Relaxed structures: TaC

The amount of Al in TaC was varied, by putting it in place of one Ta atom in cells of 54, 32 and 16 atoms. In each cell the atoms and the lattice relaxed.

Al substituting for Ta in TaC (Fm-3m), 3.7% Al, relaxed in r2SCAN (our DFT code):
{"group": "Fm-3m", "cell": {"a": 13.366}, "sites": [["Al", "4a", 0, 0, 0], ["C", "4b", 0, 0, 0.5], ["C", "24e", 0, 0, 0.163], ["C", "32f", 0.1665, 0.1665, 0.1665], ["C", "48i", 0, 0.1664, 0.3336], ["Ta", "24e", 0, 0, 0.3343], ["Ta", "32f", 0.1667, 0.1667, 0.3333], ["Ta", "48h", 0, 0.1667, 0.1667]]}

Al substituting for Ta in TaC (Fm-3m), 3.7% Al, relaxed in PBEsol (our DFT code):
{"group": "Fm-3m", "cell": {"a": 13.3}, "sites": [["Al", "4a", 0, 0, 0], ["C", "4b", 0, 0, 0.5], ["C", "24e", 0, 0, 0.163], ["C", "32f", 0.1666, 0.1666, 0.1666], ["C", "48i", 0, 0.1664, 0.3336], ["Ta", "24e", 0, 0, 0.3338], ["Ta", "32f", 0.1666, 0.1666, 0.3334], ["Ta", "48h", 0, 0.1667, 0.1667]]}

Al substituting for Ta in TaC (Fm-3m), 3.7% Al, relaxed in r2SCAN+SOC (our DFT code):
{"group": "Fm-3m", "cell": {"a": 13.359}, "sites": [["Al", "4a", 0, 0, 0], ["C", "4b", 0, 0, 0.5], ["C", "24e", 0, 0, 0.163], ["C", "32f", 0.1663, 0.1663, 0.1663], ["C", "48i", 0, 0.1663, 0.3337], ["Ta", "24e", 0, 0, 0.3342], ["Ta", "32f", 0.167, 0.167, 0.333], ["Ta", "48h", 0, 0.1668, 0.1668]]}

Al substituting for Ta in TaC (Fm-3m), 6.25% Al, relaxed in r2SCAN (our DFT code):
{"group": "Im-3m", "cell": {"a": 8.901}, "sites": [["Al", "2a", 0, 0, 0], ["C", "8c", 0.25, 0.25, 0.25], ["C", "12d", 0, 0.25, 0.5], ["C", "12e", 0, 0, 0.2445], ["Ta", "6b", 0, 0, 0.5], ["Ta", "24h", 0, 0.2499, 0.2499]]}

Al substituting for Ta in TaC (Fm-3m), 6.25% Al, relaxed in PBEsol (our DFT code):
{"group": "Im-3m", "cell": {"a": 8.859}, "sites": [["Al", "2a", 0, 0, 0], ["C", "8c", 0.25, 0.25, 0.25], ["C", "12d", 0, 0.25, 0.5], ["C", "12e", 0, 0, 0.2447], ["Ta", "6b", 0, 0, 0.5], ["Ta", "24h", 0, 0.2499, 0.2499]]}

Al substituting for Ta in TaC (Fm-3m), 6.25% Al, relaxed in r2SCAN+SOC (our DFT code):
{"group": "Im-3m", "cell": {"a": 8.898}, "sites": [["Al", "2a", 0, 0, 0], ["C", "8c", 0.25, 0.25, 0.25], ["C", "12d", 0, 0.25, 0.5], ["C", "12e", 0, 0, 0.2445], ["Ta", "6b", 0, 0, 0.5], ["Ta", "24h", 0, 0.2501, 0.2501]]}

Al substituting for Ta in TaC (Fm-3m), 6.25% Al, relaxed in HSE06 (our DFT code):
{"group": "Im-3m", "cell": {"a": 8.876}, "sites": [["Al", "2a", 0, 0, 0], ["C", "8c", 0.25, 0.25, 0.25], ["C", "12d", 0, 0.25, 0.5], ["C", "12e", 0, 0, 0.2448], ["Ta", "6b", 0, 0, 0.5], ["Ta", "24h", 0, 0.25, 0.25]]}

Al substituting for Ta in TaC (Fm-3m), 12.5% Al, relaxed in r2SCAN (our DFT code):
{"group": "Fm-3m", "cell": {"a": 8.878}, "sites": [["Al", "4a", 0, 0, 0], ["C", "8c", 0.25, 0.25, 0.25], ["C", "24e", 0, 0, 0.2455], ["Ta", "4b", 0, 0, 0.5], ["Ta", "24d", 0, 0.25, 0.25]]}

Al substituting for Ta in TaC (Fm-3m), 12.5% Al, relaxed in PBEsol (our DFT code):
{"group": "Fm-3m", "cell": {"a": 8.837}, "sites": [["Al", "4a", 0, 0, 0], ["C", "8c", 0.25, 0.25, 0.25], ["C", "24e", 0, 0, 0.2456], ["Ta", "4b", 0, 0, 0.5], ["Ta", "24d", 0, 0.25, 0.25]]}

Al substituting for Ta in TaC (Fm-3m), 12.5% Al, relaxed in LDA (ABINIT):
{"group": "Fm-3m", "cell": {"a": 8.77}, "sites": [["Al", "4a", 0, 0, 0], ["C", "8c", 0.25, 0.25, 0.25], ["C", "24e", 0, 0, 0.2456], ["Ta", "4b", 0, 0, 0.5], ["Ta", "24d", 0, 0.25, 0.25]]}

Al substituting for Ta in TaC (Fm-3m), 12.5% Al, relaxed in r2SCAN+SOC (our DFT code):
{"group": "Fm-3m", "cell": {"a": 8.874}, "sites": [["Al", "4a", 0, 0, 0], ["C", "8c", 0.25, 0.25, 0.25], ["C", "24e", 0, 0, 0.2455], ["Ta", "4b", 0, 0, 0.5], ["Ta", "24d", 0, 0.25, 0.25]]}

Al substituting for Ta in TaC (Fm-3m), 12.5% Al, relaxed in HSE06 (our DFT code):
{"group": "Fm-3m", "cell": {"a": 8.853}, "sites": [["Al", "4a", 0, 0, 0], ["C", "8c", 0.25, 0.25, 0.25], ["C", "24e", 0, 0, 0.2456], ["Ta", "4b", 0, 0, 0.5], ["Ta", "24d", 0, 0.25, 0.25]]}
